Relaxed structures: HfNbSi2C4

Biaxial strain was applied to HfNbSi2C4 in the (0001) plane. Positive strain is tensile. Indices refer to the conventional cell of the ordered crystal (P3m1). The atoms and the rest of the lattice relaxed, so that the only stress is the imposed one.

HfNbSi2C4 (P3m1), relaxed in mBEEF (VASP):
{"group": "P3m1", "cell": {"a": 3.257, "c": 10.904}, "sites": [["C", "1a", 0, 0, 0.5096], ["C", "1a", 0, 0, 0.9983], ["C", "1b", "1/3", "2/3", 0.2245], ["C", "1c", "2/3", "1/3", 0.7742], ["Hf", "1b", "1/3", "2/3", 0.4289], ["Nb", "1a", 0, 0, 0.6957], ["Si", "1a", 0, 0, 0.1752], ["Si", "1c", "2/3", "1/3", 0.9458]]}

HfNbSi2C4 (P3m1), relaxed in optB88-vdW (CP2K):
{"group": "P3m1", "cell": {"a": 3.28, "c": 11.022}, "sites": [["C", "1a", 0, 0, 0.5094], ["C", "1a", 0, 0, 0.9986], ["C", "1b", "1/3", "2/3", 0.2244], ["C", "1c", "2/3", "1/3", 0.7752], ["Hf", "1b", "1/3", "2/3", 0.4282], ["Nb", "1a", 0, 0, 0.6951], ["Si", "1a", 0, 0, 0.1751], ["Si", "1c", "2/3", "1/3", 0.946]]}

HfNbSi2C4 (P3m1), -0.75% biaxial strain in the (0001) plane, relaxed in r2SCAN (our DFT code):
{"group": "P3m1", "cell": {"a": 3.248, "c": 10.99}, "sites": [["C", "1a", 0, 0, 0.5106], ["C", "1a", 0, 0, 0.9982], ["C", "1b", "1/3", "2/3", 0.2237], ["C", "1c", "2/3", "1/3", 0.7752], ["Hf", "1b", "1/3", "2/3", 0.4279], ["Nb", "1a", 0, 0, 0.6958], ["Si", "1a", 0, 0, 0.1745], ["Si", "1c", "2/3", "1/3", 0.946]]}

HfNbSi2C4 (P3m1), -0.75% biaxial strain in the (0001) plane, relaxed in PBEsol (our DFT code):
{"group": "P3m1", "cell": {"a": 3.231, "c": 10.97}, "sites": [["C", "1a", 0, 0, 0.5112], ["C", "1a", 0, 0, 0.9983], ["C", "1b", "1/3", "2/3", 0.2236], ["C", "1c", "2/3", "1/3", 0.7751], ["Hf", "1b", "1/3", "2/3", 0.4271], ["Nb", "1a", 0, 0, 0.6952], ["Si", "1a", 0, 0, 0.1751], ["Si", "1c", "2/3", "1/3", 0.9464]]}

HfNbSi2C4 (P3m1), -0.75% biaxial strain in the (0001) plane, relaxed in mBEEF (VASP):
{"group": "P3m1", "cell": {"a": 3.232, "c": 10.954}, "sites": [["C", "1a", 0, 0, 0.5099], ["C", "1a", 0, 0, 0.9986], ["C", "1b", "1/3", "2/3", 0.2242], ["C", "1c", "2/3", "1/3", 0.7752], ["Hf", "1b", "1/3", "2/3", 0.4279], ["Nb", "1a", 0, 0, 0.6952], ["Si", "1a", 0, 0, 0.1748], ["Si", "1c", "2/3", "1/3", 0.9462]]}

HfNbSi2C4 (P3m1), -0.75% biaxial strain in the (0001) plane, relaxed in HSE06 (our DFT code):
{"group": "P3m1", "cell": {"a": 3.245, "c": 10.948}, "sites": [["C", "1a", 0, 0, 0.5119], ["C", "1a", 0, 0, 0.9976], ["C", "1b", "1/3", "2/3", 0.2235], ["C", "1c", "2/3", "1/3", 0.7741], ["Hf", "1b", "1/3", "2/3", 0.4286], ["Nb", "1a", 0, 0, 0.6963], ["Si", "1a", 0, 0, 0.1742], ["Si", "1c", "2/3", "1/3", 0.9458]]}

HfNbSi2C4 (P3m1), -0.75% biaxial strain in the (0001) plane, relaxed in optB88-vdW (CP2K):
{"group": "P3m1", "cell": {"a": 3.256, "c": 11.071}, "sites": [["C", "1a", 0, 0, 0.5098], ["C", "1a", 0, 0, 0.9988], ["C", "1b", "1/3", "2/3", 0.2241], ["C", "1c", "2/3", "1/3", 0.7762], ["Hf", "1b", "1/3", "2/3", 0.4273], ["Nb", "1a", 0, 0, 0.6946], ["Si", "1a", 0, 0, 0.1748], ["Si", "1c", "2/3", "1/3", 0.9463]]}

HfNbSi2C4 (P3m1), -1.5% biaxial strain in the (0001) plane, relaxed in r2SCAN (our DFT code):
{"group": "P3m1", "cell": {"a": 3.223, "c": 11.039}, "sites": [["C", "1a", 0, 0, 0.5109], ["C", "1a", 0, 0, 0.9986], ["C", "1b", "1/3", "2/3", 0.2235], ["C", "1c", "2/3", "1/3", 0.7762], ["Hf", "1b", "1/3", "2/3", 0.4269], ["Nb", "1a", 0, 0, 0.6953], ["Si", "1a", 0, 0, 0.1742], ["Si", "1c", "2/3", "1/3", 0.9464]]}

HfNbSi2C4 (P3m1), -1.5% biaxial strain in the (0001) plane, relaxed in PBEsol (our DFT code):
{"group": "P3m1", "cell": {"a": 3.207, "c": 11.023}, "sites": [["C", "1a", 0, 0, 0.5115], ["C", "1a", 0, 0, 0.9987], ["C", "1b", "1/3", "2/3", 0.2235], ["C", "1c", "2/3", "1/3", 0.7761], ["Hf", "1b", "1/3", "2/3", 0.4261], ["Nb", "1a", 0, 0, 0.6946], ["Si", "1a", 0, 0, 0.1747], ["Si", "1c", "2/3", "1/3", 0.9467]]}

HfNbSi2C4 (P3m1), -1.5% biaxial strain in the (0001) plane, relaxed in mBEEF (VASP):
{"group": "P3m1", "cell": {"a": 3.208, "c": 11.003}, "sites": [["C", "1a", 0, 0, 0.5102], ["C", "1a", 0, 0, 0.999], ["C", "1b", "1/3", "2/3", 0.224], ["C", "1c", "2/3", "1/3", 0.7762], ["Hf", "1b", "1/3", "2/3", 0.4269], ["Nb", "1a", 0, 0, 0.6947], ["Si", "1a", 0, 0, 0.1745], ["Si", "1c", "2/3", "1/3", 0.9466]]}

HfNbSi2C4 (P3m1), -1.5% biaxial strain in the (0001) plane, relaxed in HSE06 (our DFT code):
{"group": "P3m1", "cell": {"a": 3.221, "c": 10.998}, "sites": [["C", "1a", 0, 0, 0.5121], ["C", "1a", 0, 0, 0.9981], ["C", "1b", "1/3", "2/3", 0.2234], ["C", "1c", "2/3", "1/3", 0.7751], ["Hf", "1b", "1/3", "2/3", 0.4276], ["Nb", "1a", 0, 0, 0.6957], ["Si", "1a", 0, 0, 0.1739], ["Si", "1c", "2/3", "1/3", 0.9462]]}

HfNbSi2C4 (P3m1), -1.5% biaxial strain in the (0001) plane, relaxed in optB88-vdW (CP2K):
{"group": "P3m1", "cell": {"a": 3.231, "c": 11.121}, "sites": [["C", "1a", 0, 0, 0.51], ["C", "1a", 0, 0, 0.9994], ["C", "1b", "1/3", "2/3", 0.2238], ["C", "1c", "2/3", "1/3", 0.7774], ["Hf", "1b", "1/3", "2/3", 0.4259], ["Nb", "1a", 0, 0, 0.6942], ["Si", "1a", 0, 0, 0.1745], ["Si", "1c", "2/3", "1/3", 0.9469]]}

HfNbSi2C4 (P3m1), -2.25% biaxial strain in the (0001) plane, relaxed in r2SCAN (our DFT code):
{"group": "P3m1", "cell": {"a": 3.198, "c": 11.088}, "sites": [["C", "1a", 0, 0, 0.5112], ["C", "1a", 0, 0, 0.999], ["C", "1b", "1/3", "2/3", 0.2233], ["C", "1c", "2/3", "1/3", 0.7771], ["Hf", "1b", "1/3", "2/3", 0.426], ["Nb", "1a", 0, 0, 0.6948], ["Si", "1a", 0, 0, 0.1739], ["Si", "1c", "2/3", "1/3", 0.9467]]}

HfNbSi2C4 (P3m1), -2.25% biaxial strain in the (0001) plane, relaxed in PBEsol (our DFT code):
{"group": "P3m1", "cell": {"a": 3.182, "c": 11.075}, "sites": [["C", "1a", 0, 0, 0.5118], ["C", "1a", 0, 0, 0.9992], ["C", "1b", "1/3", "2/3", 0.2234], ["C", "1c", "2/3", "1/3", 0.7771], ["Hf", "1b", "1/3", "2/3", 0.4251], ["Nb", "1a", 0, 0, 0.6941], ["Si", "1a", 0, 0, 0.1743], ["Si", "1c", "2/3", "1/3", 0.947]]}

HfNbSi2C4 (P3m1), -2.25% biaxial strain in the (0001) plane, relaxed in mBEEF (VASP):
{"group": "P3m1", "cell": {"a": 3.184, "c": 11.05}, "sites": [["C", "1a", 0, 0, 0.5105], ["C", "1a", 0, 0, 0.9993], ["C", "1b", "1/3", "2/3", 0.2238], ["C", "1c", "2/3", "1/3", 0.7771], ["Hf", "1b", "1/3", "2/3", 0.4259], ["Nb", "1a", 0, 0, 0.6942], ["Si", "1a", 0, 0, 0.1741], ["Si", "1c", "2/3", "1/3", 0.9469]]}

HfNbSi2C4 (P3m1), -2.25% biaxial strain in the (0001) plane, relaxed in HSE06 (our DFT code):
{"group": "P3m1", "cell": {"a": 3.196, "c": 11.047}, "sites": [["C", "1a", 0, 0, 0.5124], ["C", "1a", 0, 0, 0.9985], ["C", "1b", "1/3", "2/3", 0.2233], ["C", "1c", "2/3", "1/3", 0.7761], ["Hf", "1b", "1/3", "2/3", 0.4267], ["Nb", "1a", 0, 0, 0.6951], ["Si", "1a", 0, 0, 0.1735], ["Si", "1c", "2/3", "1/3", 0.9465]]}

HfNbSi2C4 (P3m1), -2.25% biaxial strain in the (0001) plane, relaxed in optB88-vdW (CP2K):
{"group": "P3m1", "cell": {"a": 3.207, "c": 11.168}, "sites": [["C", "1a", 0, 0, 0.5104], ["C", "1a", 0, 0, 0.9996], ["C", "1b", "1/3", "2/3", 0.2236], ["C", "1c", "2/3", "1/3", 0.7783], ["Hf", "1b", "1/3", "2/3", 0.4252], ["Nb", "1a", 0, 0, 0.6937], ["Si", "1a", 0, 0, 0.1741], ["Si", "1c", "2/3", "1/3", 0.9471]]}

HfNbSi2C4 (P3m1), -2.25% biaxial strain in the (0001) plane, other dimensions held, relaxed in r2SCAN (our DFT code):
{"group": "P3m1", "cell": {"a": 3.198, "c": 10.94}, "sites": [["C", "1a", 0, 0, 0.5107], ["C", "1a", 0, 0, 0.9988], ["C", "1b", "1/3", "2/3", 0.223], ["C", "1c", "2/3", "1/3", 0.7768], ["Hf", "1b", "1/3", "2/3", 0.4261], ["Nb", "1a", 0, 0, 0.6953], ["Si", "1a", 0, 0, 0.1743], ["Si", "1c", "2/3", "1/3", 0.9469]]}

HfNbSi2C4 (P3m1), -2.25% biaxial strain in the (0001) plane, other dimensions held, relaxed in PBEsol (our DFT code):
{"group": "P3m1", "cell": {"a": 3.182, "c": 10.916}, "sites": [["C", "1a", 0, 0, 0.5113], ["C", "1a", 0, 0, 0.9989], ["C", "1b", "1/3", "2/3", 0.223], ["C", "1c", "2/3", "1/3", 0.7768], ["Hf", "1b", "1/3", "2/3", 0.4252], ["Nb", "1a", 0, 0, 0.6947], ["Si", "1a", 0, 0, 0.1749], ["Si", "1c", "2/3", "1/3", 0.9473]]}

HfNbSi2C4 (P3m1), -2.25% biaxial strain in the (0001) plane, other dimensions held, relaxed in mBEEF (VASP):
{"group": "P3m1", "cell": {"a": 3.184, "c": 10.904}, "sites": [["C", "1a", 0, 0, 0.5101], ["C", "1a", 0, 0, 0.9991], ["C", "1b", "1/3", "2/3", 0.2235], ["C", "1c", "2/3", "1/3", 0.7768], ["Hf", "1b", "1/3", "2/3", 0.426], ["Nb", "1a", 0, 0, 0.6948], ["Si", "1a", 0, 0, 0.1746], ["Si", "1c", "2/3", "1/3", 0.9471]]}

HfNbSi2C4 (P3m1), -2.25% biaxial strain in the (0001) plane, other dimensions held, relaxed in HSE06 (our DFT code):
{"group": "P3m1", "cell": {"a": 3.196, "c": 10.897}, "sites": [["C", "1a", 0, 0, 0.5119], ["C", "1a", 0, 0, 0.9982], ["C", "1b", "1/3", "2/3", 0.2229], ["C", "1c", "2/3", "1/3", 0.7757], ["Hf", "1b", "1/3", "2/3", 0.4268], ["Nb", "1a", 0, 0, 0.6957], ["Si", "1a", 0, 0, 0.174], ["Si", "1c", "2/3", "1/3", 0.9467]]}

HfNbSi2C4 (P3m1), -2.25% biaxial strain in the (0001) plane, other dimensions held, relaxed in optB88-vdW (CP2K):
{"group": "P3m1", "cell": {"a": 3.207, "c": 11.022}, "sites": [["C", "1a", 0, 0, 0.5099], ["C", "1a", 0, 0, 0.9995], ["C", "1b", "1/3", "2/3", 0.2233], ["C", "1c", "2/3", "1/3", 0.778], ["Hf", "1b", "1/3", "2/3", 0.4252], ["Nb", "1a", 0, 0, 0.6942], ["Si", "1a", 0, 0, 0.1746], ["Si", "1c", "2/3", "1/3", 0.9474]]}
